Relaxed structures from a DFT study of Ti on Mo's site in MoTe2 (P63/mmc)

They can include metastable forms and reference structures, such as a clean host or a free molecule. Learned potentials proposed many of the starting structures, and made any amorphous part.

A periodic cell (Mo17Te36Ti, charge -1, atomic moments summing to 0.9 μB), relaxed in HSE06:
54
Lattice="10.6266 0 0 5.3133 9.2029 0 0 0 14.1809" pbc="T T T"
Te 8.898 7.153 1.732
Te 1.81 1.006 1.785
Te 5.323 1.018 1.763
Te 8.845 1.013 1.789
Te 3.554 4.095 1.782
Te 7.101 4.095 1.777
Te 10.634 4.122 1.766
Te 5.332 7.18 1.802
Te 12.39 7.151 1.754
Mo 3.594 2.046 3.543
Mo 7.049 2.046 3.543
Ti 10.642 2.073 3.543
Mo 5.329 5.116 3.543
Mo 12.424 5.148 3.543
Mo 8.833 5.166 3.543
Mo 7.189 8.119 3.542
Mo 14.113 8.141 3.543
Mo 10.629 8.165 3.543
Te 1.812 1.005 5.3
Te 5.322 1.016 5.323
Te 8.846 1.012 5.297
Te 3.554 4.096 5.303
Te 7.102 4.095 5.308
Te 10.635 4.121 5.32
Te 5.332 7.18 5.284
Te 12.391 7.15 5.332
Te 8.898 7.152 5.353
Te 3.541 2.045 8.862
Te 7.084 2.045 8.863
Te 10.626 2.045 8.862
Te 5.312 5.114 8.862
Te 8.854 5.111 8.863
Te 12.397 5.111 8.862
Te 7.083 8.18 8.863
Te 10.626 8.182 8.864
Te 14.168 8.181 8.862
Mo 1.775 1.026 10.632
Mo 5.316 1.028 10.633
Mo 8.859 1.026 10.633
Mo 3.546 4.094 10.632
Mo 7.087 4.095 10.633
Mo 10.63 4.093 10.633
Mo 5.316 7.162 10.632
Mo 8.858 7.161 10.632
Mo 12.403 7.16 10.632
Te 3.54 2.045 12.403
Te 7.085 2.045 12.403
Te 10.626 2.044 12.404
Te 5.312 5.113 12.404
Te 8.854 5.111 12.403
Te 12.398 5.111 12.403
Te 7.084 8.18 12.402
Te 10.627 8.18 12.401
Te 14.168 8.18 12.403

A periodic cell (Mo17Te36Ti, charge -2), relaxed in HSE06:
54
Lattice="10.6266 0 0 5.3133 9.2029 0 0 0 14.1809" pbc="T T T"
Te 1.808 1.004 1.784
Te 5.337 1.008 1.762
Te 8.86 1.007 1.79
Te 3.551 4.077 1.812
Te 7.112 4.083 1.802
Te 10.645 4.105 1.784
Te 5.337 7.157 1.803
Te 8.886 7.158 1.785
Te 12.411 7.159 1.766
Mo 3.603 2.003 3.555
Mo 7.053 2.022 3.555
Ti 10.643 2.032 3.555
Mo 5.334 5.105 3.555
Mo 8.874 5.141 3.555
Mo 12.406 5.156 3.555
Mo 14.151 8.136 3.556
Mo 7.133 8.151 3.556
Mo 10.652 8.178 3.556
Te 1.808 1.005 5.324
Te 5.336 1.008 5.349
Te 8.86 1.007 5.32
Te 3.55 4.078 5.298
Te 7.112 4.083 5.307
Te 10.645 4.104 5.327
Te 5.336 7.158 5.309
Te 8.886 7.158 5.326
Te 12.412 7.159 5.346
Te 3.542 2.046 8.863
Te 7.084 2.046 8.862
Te 10.626 2.046 8.862
Te 5.312 5.113 8.86
Te 8.854 5.113 8.862
Te 12.397 5.112 8.86
Te 7.082 8.18 8.86
Te 10.625 8.182 8.865
Te 14.17 8.181 8.862
Mo 1.775 1.025 10.634
Mo 5.317 1.029 10.637
Mo 8.858 1.027 10.635
Mo 3.545 4.095 10.636
Mo 7.085 4.093 10.636
Mo 10.63 4.096 10.636
Mo 5.317 7.16 10.636
Mo 8.855 7.161 10.636
Mo 12.402 7.159 10.635
Te 3.54 2.045 12.41
Te 7.086 2.045 12.411
Te 10.627 2.045 12.409
Te 5.313 5.112 12.412
Te 8.853 5.112 12.409
Te 12.397 5.112 12.41
Te 7.083 8.181 12.41
Te 10.627 8.179 12.407
Te 14.169 8.181 12.408

A periodic cell (Mo17Te36Ti, charge +2, atomic moments summing to 1.8 μB), relaxed in HSE06:
54
Lattice="10.6266 0 0 5.3133 9.2029 0 0 0 14.1809" pbc="T T T"
Te 5.324 1.001 1.732
Te 8.886 7.178 1.744
Te 12.384 7.181 1.733
Te 1.811 0.996 1.79
Te 8.834 1.01 1.802
Te 3.526 4.082 1.815
Te 7.09 4.09 1.808
Te 10.625 4.147 1.788
Te 5.313 7.16 1.806
Mo 3.627 1.991 3.56
Mo 6.998 2.007 3.559
Ti 10.637 2.055 3.555
Mo 5.303 5.107 3.56
Mo 8.845 5.205 3.561
Mo 12.393 5.215 3.562
Mo 7.156 8.124 3.56
Mo 14.094 8.124 3.562
Mo 10.639 8.19 3.56
Te 1.811 0.998 5.322
Te 8.836 1.013 5.31
Te 3.525 4.082 5.303
Te 7.089 4.09 5.31
Te 10.625 4.144 5.326
Te 5.314 7.164 5.312
Te 5.325 1.003 5.384
Te 8.885 7.178 5.376
Te 12.384 7.183 5.385
Te 10.625 2.046 8.85
Te 5.31 5.113 8.85
Te 3.539 2.046 8.85
Te 7.084 2.046 8.851
Te 8.854 5.112 8.851
Te 12.395 5.112 8.851
Te 7.081 8.181 8.851
Te 10.626 8.182 8.856
Te 14.168 8.181 8.851
Mo 1.775 1.027 10.615
Mo 5.317 1.03 10.614
Mo 8.86 1.027 10.615
Mo 3.546 4.094 10.614
Mo 7.087 4.095 10.614
Mo 10.63 4.094 10.615
Mo 5.317 7.161 10.614
Mo 8.857 7.16 10.614
Mo 12.404 7.16 10.614
Te 3.541 2.044 12.381
Te 7.085 2.045 12.38
Te 10.626 2.043 12.382
Te 5.312 5.11 12.382
Te 8.854 5.11 12.38
Te 12.398 5.11 12.381
Te 7.084 8.178 12.38
Te 10.627 8.179 12.376
Te 14.169 8.179 12.381

A periodic cell (Mo17Te36Ti), relaxed in HSE06:
54
Lattice="10.6266 0 0 5.3133 9.2029 0 0 0 14.1809" pbc="T T T"
Te 8.888 7.174 1.7
Te 1.807 0.99 1.784
Te 5.288 1.019 1.762
Te 8.814 0.997 1.791
Te 3.563 4.106 1.754
Te 7.107 4.095 1.776
Te 10.615 4.135 1.789
Te 12.379 7.139 1.755
Te 5.327 7.181 1.777
Mo 7.011 2.037 3.539
Ti 10.637 2.044 3.54
Mo 3.57 2.092 3.538
Mo 5.333 5.128 3.538
Mo 12.447 5.124 3.538
Mo 8.819 5.233 3.539
Mo 7.176 8.087 3.538
Mo 14.113 8.117 3.537
Mo 10.606 8.164 3.539
Te 1.807 0.988 5.292
Te 5.286 1.021 5.317
Te 8.812 0.998 5.288
Te 3.563 4.108 5.323
Te 7.105 4.096 5.303
Te 10.616 4.139 5.29
Te 12.379 7.141 5.323
Te 5.326 7.181 5.299
Te 8.886 7.175 5.379
Te 3.541 2.047 8.867
Te 7.082 2.045 8.866
Te 10.626 2.045 8.865
Te 5.314 5.114 8.867
Te 8.854 5.114 8.868
Te 12.397 5.112 8.866
Te 7.083 8.181 8.868
Te 10.626 8.183 8.868
Te 14.167 8.181 8.866
Mo 1.773 1.027 10.636
Mo 5.315 1.028 10.637
Mo 8.858 1.026 10.635
Mo 3.546 4.094 10.635
Mo 7.088 4.093 10.636
Mo 10.63 4.092 10.635
Mo 5.316 7.162 10.634
Mo 8.859 7.162 10.635
Mo 12.401 7.16 10.634
Te 3.54 2.046 12.405
Te 7.084 2.043 12.404
Te 10.626 2.044 12.405
Te 5.315 5.112 12.403
Te 8.856 5.111 12.402
Te 12.398 5.111 12.403
Te 7.083 8.179 12.402
Te 10.628 8.18 12.402
Te 14.167 8.179 12.403

A periodic cell (Mo17Te36Ti, charge +1, atomic moments summing to 0.9 μB), relaxed in HSE06:
54
Lattice="10.6266 0 0 5.3133 9.2029 0 0 0 14.1809" pbc="T T T"
Te 5.324 1.004 1.717
Te 8.886 7.177 1.699
Te 12.377 7.183 1.721
Te 1.819 0.988 1.778
Te 8.838 1.012 1.777
Te 3.523 4.085 1.79
Te 7.088 4.096 1.779
Te 10.613 4.147 1.782
Te 5.318 7.164 1.785
Mo 3.63 1.997 3.538
Mo 7.011 2.021 3.54
Ti 10.636 2.036 3.54
Mo 5.306 5.106 3.539
Mo 8.82 5.222 3.54
Mo 12.396 5.212 3.539
Mo 7.173 8.099 3.538
Mo 14.104 8.132 3.54
Mo 10.62 8.182 3.539
Te 1.823 0.986 5.301
Te 8.839 1.011 5.304
Te 3.524 4.083 5.289
Te 7.088 4.095 5.301
Te 10.613 4.145 5.299
Te 5.32 7.164 5.295
Te 5.324 1.002 5.362
Te 8.886 7.176 5.38
Te 12.378 7.181 5.358
Te 3.542 2.045 8.866
Te 7.084 2.045 8.867
Te 10.626 2.045 8.865
Te 5.312 5.112 8.865
Te 8.854 5.111 8.867
Te 12.397 5.112 8.866
Te 7.083 8.18 8.867
Te 10.627 8.181 8.871
Te 14.169 8.181 8.866
Mo 1.774 1.027 10.634
Mo 5.316 1.029 10.635
Mo 8.86 1.027 10.634
Mo 3.545 4.094 10.635
Mo 7.086 4.094 10.634
Mo 10.63 4.094 10.634
Mo 5.316 7.161 10.634
Mo 8.857 7.161 10.635
Mo 12.403 7.161 10.634
Te 3.541 2.046 12.402
Te 7.085 2.046 12.401
Te 10.626 2.045 12.403
Te 5.311 5.113 12.403
Te 8.854 5.112 12.401
Te 12.396 5.112 12.403
Te 7.083 8.181 12.401
Te 10.627 8.181 12.398
Te 14.168 8.181 12.402

A periodic cell (Mo17Te36Ti, charge +2), relaxed in DD-RSH-CAM:
54
Lattice="10.6266 0 0 5.3133 9.2029 0 0 0 14.1809" pbc="T T T"
Te 1.81 0.994 1.841
Te 5.375 1.028 1.811
Te 8.873 1.032 1.76
Te 3.52 4.085 1.846
Te 7.075 4.098 1.811
Te 10.629 4.142 1.835
Te 5.314 7.153 1.806
Te 8.858 7.154 1.835
Te 12.428 7.215 1.803
Mo 3.618 1.999 3.602
Ti 10.551 2.012 3.598
Mo 7.119 2.075 3.618
Mo 5.311 5.12 3.609
Mo 8.798 5.102 3.614
Mo 12.388 5.211 3.606
Mo 7.056 8.118 3.619
Mo 10.665 8.202 3.606
Mo 14.201 8.188 3.617
Te 1.803 1.001 5.34
Te 3.524 4.084 5.339
Te 10.628 4.133 5.346
Te 5.369 1.032 5.386
Te 8.889 1.038 5.434
Te 7.075 4.103 5.394
Te 5.316 7.153 5.398
Te 8.865 7.161 5.358
Te 12.428 7.205 5.393
Te 3.529 2.034 8.806
Te 7.079 2.038 8.811
Te 10.622 2.039 8.811
Te 5.301 5.104 8.81
Te 8.847 5.103 8.808
Te 12.384 5.104 8.809
Te 7.074 8.174 8.81
Te 10.616 8.173 8.81
Te 14.161 8.176 8.81
Mo 1.771 1.022 10.569
Mo 5.311 1.023 10.563
Mo 8.856 1.022 10.567
Mo 3.536 4.085 10.564
Mo 7.082 4.091 10.564
Mo 10.624 4.089 10.568
Mo 5.311 7.155 10.565
Mo 8.851 7.154 10.564
Mo 12.397 7.159 10.563
Te 3.539 2.039 12.349
Te 7.078 2.042 12.345
Te 5.303 5.104 12.346
Te 8.848 5.108 12.348
Te 12.391 5.109 12.347
Te 7.078 8.173 12.348
Te 10.62 8.176 12.345
Te 14.164 8.174 12.347
Te 10.622 2.04 12.351

A periodic cell (Mo17Te36Ti, charge +1, atomic moments summing to 2.8 μB), relaxed in DD-RSH-CAM:
54
Lattice="10.6266 0 0 5.3133 9.2029 0 0 0 14.1809" pbc="T T T"
Te 5.332 1.01 1.721
Te 8.891 7.183 1.723
Te 12.393 7.186 1.721
Te 1.818 1.002 1.777
Te 8.849 1.019 1.786
Te 3.534 4.089 1.799
Te 7.099 4.097 1.792
Te 10.632 4.152 1.775
Te 5.324 7.168 1.791
Ti 10.647 2.06 3.55
Mo 3.632 2.004 3.551
Mo 7.015 2.018 3.55
Mo 5.313 5.111 3.551
Mo 8.847 5.209 3.552
Mo 12.407 5.213 3.552
Mo 7.16 8.125 3.551
Mo 14.113 8.132 3.551
Mo 10.642 8.192 3.551
Te 1.818 1.002 5.323
Te 8.851 1.02 5.312
Te 3.536 4.088 5.304
Te 7.101 4.094 5.309
Te 10.632 4.146 5.325
Te 5.324 7.168 5.311
Te 5.334 1.009 5.38
Te 8.891 7.181 5.378
Te 12.395 7.186 5.38
Te 3.532 2.037 8.853
Te 7.076 2.037 8.854
Te 10.617 2.037 8.853
Te 5.303 5.104 8.853
Te 8.847 5.104 8.853
Te 12.388 5.104 8.853
Te 7.075 8.172 8.854
Te 10.618 8.173 8.859
Te 14.161 8.174 8.854
Mo 1.767 1.02 10.624
Mo 5.309 1.024 10.624
Mo 8.852 1.021 10.625
Mo 3.537 4.087 10.624
Mo 7.079 4.088 10.623
Mo 10.622 4.088 10.624
Mo 5.309 7.155 10.625
Mo 8.849 7.154 10.624
Mo 12.396 7.153 10.624
Te 3.531 2.039 12.395
Te 7.076 2.04 12.395
Te 10.617 2.038 12.396
Te 5.302 5.105 12.395
Te 8.845 5.106 12.395
Te 12.388 5.106 12.395
Te 7.074 8.174 12.395
Te 10.618 8.174 12.39
Te 14.159 8.174 12.395

A periodic cell (Mo17Te36Ti, atomic moments summing to 1.8 μB), relaxed in DD-RSH-CAM:
54
Lattice="10.6266 0 0 5.3133 9.2029 0 0 0 14.1809" pbc="T T T"
Te 5.34 1.015 1.74
Te 8.885 7.143 1.722
Te 12.379 7.184 1.727
Te 1.806 0.998 1.787
Te 8.843 1.021 1.768
Te 3.518 4.088 1.796
Te 7.076 4.097 1.761
Te 10.62 4.138 1.761
Te 5.316 7.174 1.796
Mo 3.622 1.999 3.542
Mo 7.056 2.064 3.543
Ti 10.6 2.067 3.543
Mo 5.304 5.106 3.543
Mo 8.807 5.14 3.543
Mo 12.381 5.206 3.543
Mo 7.18 8.112 3.542
Mo 10.623 8.172 3.542
Mo 14.106 8.151 3.543
Te 1.808 0.997 5.298
Te 5.341 1.012 5.345
Te 8.844 1.019 5.318
Te 3.519 4.087 5.29
Te 7.077 4.096 5.325
Te 10.62 4.135 5.324
Te 5.317 7.173 5.289
Te 8.886 7.142 5.363
Te 12.38 7.182 5.359
Te 3.542 2.044 8.857
Te 7.086 2.046 8.859
Te 10.628 2.044 8.857
Te 5.31 5.112 8.858
Te 8.856 5.11 8.859
Te 12.398 5.112 8.857
Te 7.085 8.179 8.858
Te 10.627 8.181 8.861
Te 14.169 8.18 8.858
Mo 1.777 1.026 10.631
Mo 5.318 1.029 10.632
Mo 8.862 1.027 10.631
Mo 3.546 4.093 10.631
Mo 7.087 4.095 10.631
Mo 10.632 4.093 10.632
Mo 5.317 7.161 10.631
Mo 8.859 7.161 10.631
Mo 12.404 7.161 10.631
Te 3.541 2.044 12.405
Te 7.086 2.046 12.404
Te 10.628 2.043 12.405
Te 5.31 5.112 12.405
Te 8.855 5.11 12.403
Te 12.398 5.112 12.405
Te 7.085 8.18 12.405
Te 10.627 8.18 12.401
Te 14.169 8.18 12.404

A periodic cell (Mo17Te36Ti, charge -1, atomic moments summing to 0.9 μB), relaxed in DD-RSH-CAM:
54
Lattice="10.6266 0 0 5.3133 9.2029 0 0 0 14.1809" pbc="T T T"
Te 8.897 7.155 1.722
Te 12.388 7.153 1.742
Te 1.811 1.006 1.781
Te 5.325 1.015 1.753
Te 8.848 1.013 1.783
Te 3.552 4.094 1.781
Te 7.101 4.095 1.775
Te 10.634 4.122 1.76
Te 5.331 7.18 1.8
Mo 3.601 2.038 3.544
Mo 7.046 2.042 3.544
Ti 10.643 2.073 3.544
Mo 5.327 5.116 3.544
Mo 8.836 5.172 3.543
Mo 12.419 5.157 3.543
Mo 7.191 8.117 3.543
Mo 14.105 8.142 3.544
Mo 10.629 8.165 3.544
Te 1.812 1.005 5.306
Te 5.324 1.013 5.334
Te 8.848 1.012 5.304
Te 3.552 4.094 5.306
Te 7.102 4.094 5.311
Te 10.634 4.12 5.327
Te 5.331 7.18 5.288
Te 12.389 7.153 5.345
Te 8.898 7.154 5.365
Te 3.541 2.046 8.857
Te 7.084 2.045 8.857
Te 10.626 2.045 8.856
Te 5.313 5.114 8.856
Te 8.855 5.111 8.858
Te 12.397 5.11 8.857
Te 7.083 8.18 8.857
Te 10.627 8.182 8.859
Te 14.168 8.181 8.856
Mo 1.775 1.027 10.631
Mo 5.317 1.029 10.633
Mo 8.86 1.027 10.632
Mo 3.547 4.095 10.632
Mo 7.087 4.095 10.632
Mo 10.631 4.093 10.633
Mo 5.317 7.162 10.632
Mo 8.859 7.161 10.631
Mo 12.403 7.16 10.631
Te 3.54 2.045 12.407
Te 7.085 2.045 12.407
Te 10.626 2.044 12.408
Te 5.313 5.114 12.408
Te 8.854 5.111 12.406
Te 12.398 5.111 12.407
Te 7.084 8.18 12.406
Te 10.627 8.18 12.405
Te 14.168 8.18 12.407

A periodic cell (Mo17Te36Ti, charge -2), relaxed in DD-RSH-CAM:
54
Lattice="10.6266 0 0 5.3133 9.2029 0 0 0 14.1809" pbc="T T T"
Te 1.808 1.004 1.78
Te 5.337 1.008 1.757
Te 8.86 1.007 1.786
Te 3.551 4.077 1.808
Te 7.112 4.083 1.798
Te 10.645 4.105 1.779
Te 5.336 7.157 1.799
Te 8.886 7.158 1.781
Te 12.411 7.159 1.762
Mo 3.602 2.003 3.555
Mo 7.052 2.022 3.555
Ti 10.643 2.032 3.555
Mo 5.333 5.105 3.556
Mo 8.873 5.14 3.555
Mo 12.405 5.156 3.555
Mo 14.151 8.136 3.556
Mo 7.133 8.15 3.556
Mo 10.651 8.178 3.556
Te 1.808 1.005 5.328
Te 8.86 1.007 5.324
Te 3.55 4.078 5.303
Te 7.112 4.083 5.312
Te 10.645 4.103 5.332
Te 5.336 7.158 5.313
Te 8.886 7.158 5.331
Te 12.412 7.16 5.35
Te 5.336 1.008 5.353
Te 3.542 2.046 8.859
Te 7.084 2.046 8.858
Te 10.626 2.046 8.858
Te 5.312 5.113 8.855
Te 8.855 5.113 8.858
Te 12.397 5.112 8.856
Te 7.082 8.18 8.856
Te 10.626 8.182 8.861
Te 14.17 8.181 8.857
Mo 1.775 1.025 10.634
Mo 5.317 1.029 10.637
Mo 8.858 1.027 10.635
Mo 3.545 4.095 10.636
Mo 7.086 4.094 10.636
Mo 10.63 4.096 10.636
Mo 5.317 7.16 10.636
Mo 8.856 7.161 10.636
Mo 12.403 7.16 10.635
Te 3.54 2.045 12.415
Te 7.086 2.045 12.415
Te 10.627 2.045 12.413
Te 5.313 5.112 12.416
Te 8.853 5.112 12.414
Te 12.397 5.112 12.415
Te 7.083 8.181 12.414
Te 10.627 8.179 12.411
Te 14.169 8.181 12.412

A periodic cell (Mo17Te36Ti, charge +2, atomic moments summing to 1.7 μB), relaxed in DD-RSH-CAM:
54
Lattice="10.6266 0 0 5.3133 9.2029 0 0 0 14.1809" pbc="T T T"
Te 5.324 1.002 1.714
Te 8.885 7.179 1.728
Te 12.385 7.182 1.716
Te 1.809 0.997 1.774
Te 8.836 1.012 1.79
Te 3.524 4.082 1.804
Te 7.088 4.09 1.792
Te 10.624 4.147 1.772
Te 5.312 7.16 1.79
Mo 3.628 1.986 3.549
Mo 6.996 2.008 3.547
Ti 10.642 2.059 3.543
Mo 5.305 5.108 3.549
Mo 8.843 5.205 3.55
Mo 7.153 8.122 3.549
Mo 10.639 8.19 3.549
Mo 12.39 5.218 3.551
Mo 14.096 8.121 3.551
Te 1.81 0.997 5.318
Te 8.838 1.013 5.303
Te 3.525 4.08 5.294
Te 7.088 4.089 5.305
Te 10.623 4.143 5.322
Te 5.314 7.162 5.308
Te 5.326 1.003 5.381
Te 8.884 7.178 5.369
Te 12.385 7.182 5.382
Te 3.539 2.047 8.856
Te 7.084 2.047 8.857
Te 10.625 2.047 8.856
Te 5.31 5.113 8.855
Te 8.853 5.113 8.857
Te 12.396 5.112 8.857
Te 7.081 8.182 8.858
Te 10.625 8.182 8.864
Te 14.169 8.182 8.857
Mo 1.775 1.028 10.626
Mo 5.317 1.031 10.626
Mo 8.861 1.028 10.626
Mo 3.547 4.094 10.625
Mo 7.087 4.095 10.624
Mo 10.631 4.094 10.626
Mo 5.317 7.16 10.626
Mo 8.857 7.16 10.626
Mo 12.406 7.16 10.626
Te 3.541 2.043 12.396
Te 7.086 2.044 12.395
Te 10.626 2.043 12.398
Te 5.312 5.109 12.396
Te 8.854 5.109 12.395
Te 12.398 5.109 12.395
Te 7.083 8.177 12.395
Te 10.627 8.178 12.389
Te 14.17 8.178 12.395

A periodic cell (Mo17Te36Ti), relaxed in DD-RSH-CAM:
54
Lattice="10.6266 0 0 5.3133 9.2029 0 0 0 14.1809" pbc="T T T"
Te 8.883 7.173 1.708
Te 1.804 0.994 1.781
Te 5.293 1.021 1.76
Te 8.815 0.997 1.784
Te 3.559 4.106 1.759
Te 7.108 4.095 1.776
Te 10.617 4.131 1.788
Te 12.378 7.144 1.751
Te 5.325 7.184 1.777
Mo 7.017 2.038 3.544
Ti 10.628 2.035 3.543
Mo 3.57 2.081 3.542
Mo 5.332 5.128 3.542
Mo 12.437 5.13 3.543
Mo 8.826 5.221 3.544
Mo 7.167 8.098 3.541
Mo 14.115 8.12 3.54
Mo 10.609 8.166 3.542
Te 1.805 0.992 5.302
Te 5.291 1.019 5.325
Te 8.815 0.997 5.301
Te 3.56 4.106 5.325
Te 7.106 4.095 5.309
Te 10.618 4.131 5.299
Te 12.38 7.145 5.333
Te 5.325 7.183 5.306
Te 8.882 7.173 5.377
Te 3.541 2.047 8.858
Te 7.082 2.045 8.858
Te 10.626 2.045 8.856
Te 5.314 5.113 8.858
Te 8.856 5.112 8.859
Te 12.397 5.11 8.857
Te 7.083 8.181 8.86
Te 10.628 8.184 8.861
Te 14.168 8.181 8.858
Mo 1.774 1.028 10.632
Mo 5.316 1.029 10.633
Mo 8.859 1.027 10.632
Mo 3.546 4.095 10.632
Mo 7.088 4.094 10.632
Mo 10.631 4.092 10.632
Mo 5.317 7.161 10.631
Mo 8.859 7.162 10.632
Mo 12.402 7.16 10.631
Te 3.54 2.046 12.406
Te 7.084 2.044 12.405
Te 10.626 2.044 12.407
Te 5.314 5.113 12.405
Te 8.856 5.112 12.404
Te 12.398 5.111 12.405
Te 7.084 8.181 12.404
Te 10.629 8.181 12.403
Te 14.168 8.179 12.405

A periodic cell (Mo17Te36Ti, charge +1, atomic moments summing to 0.9 μB), relaxed in DD-RSH-CAM:
54
Lattice="10.6266 0 0 5.3133 9.2029 0 0 0 14.1809" pbc="T T T"
Te 5.327 1.011 1.736
Te 8.886 7.169 1.708
Te 12.379 7.177 1.73
Te 1.814 0.989 1.776
Te 8.845 1.017 1.772
Te 3.521 4.087 1.785
Te 7.084 4.104 1.773
Te 10.612 4.139 1.774
Te 5.319 7.168 1.785
Mo 3.613 2.014 3.545
Mo 7.032 2.044 3.546
Ti 10.632 2.037 3.545
Mo 5.297 5.107 3.545
Mo 8.824 5.194 3.546
Mo 12.389 5.187 3.546
Mo 7.165 8.107 3.544
Mo 14.113 8.138 3.545
Mo 10.621 8.175 3.545
Te 1.816 0.987 5.313
Te 8.847 1.015 5.318
Te 3.522 4.085 5.305
Te 7.084 4.103 5.317
Te 10.612 4.135 5.316
Te 5.321 7.167 5.305
Te 5.327 1.008 5.355
Te 8.886 7.167 5.382
Te 12.38 7.175 5.36
Te 3.542 2.044 8.857
Te 7.084 2.045 8.857
Te 10.626 2.043 8.856
Te 5.311 5.111 8.857
Te 8.856 5.11 8.858
Te 12.396 5.11 8.857
Te 7.084 8.179 8.859
Te 10.628 8.181 8.861
Te 14.169 8.18 8.858
Mo 1.775 1.028 10.629
Mo 5.317 1.03 10.629
Mo 8.861 1.028 10.629
Mo 3.545 4.094 10.629
Mo 7.087 4.095 10.629
Mo 10.631 4.093 10.629
Mo 5.317 7.162 10.629
Mo 8.859 7.162 10.629
Mo 12.404 7.161 10.629
Te 3.541 2.046 12.401
Te 7.084 2.047 12.4
Te 10.626 2.045 12.402
Te 5.311 5.113 12.4
Te 8.854 5.112 12.399
Te 12.395 5.112 12.401
Te 7.083 8.181 12.4
Te 10.627 8.182 12.397
Te 14.168 8.182 12.4
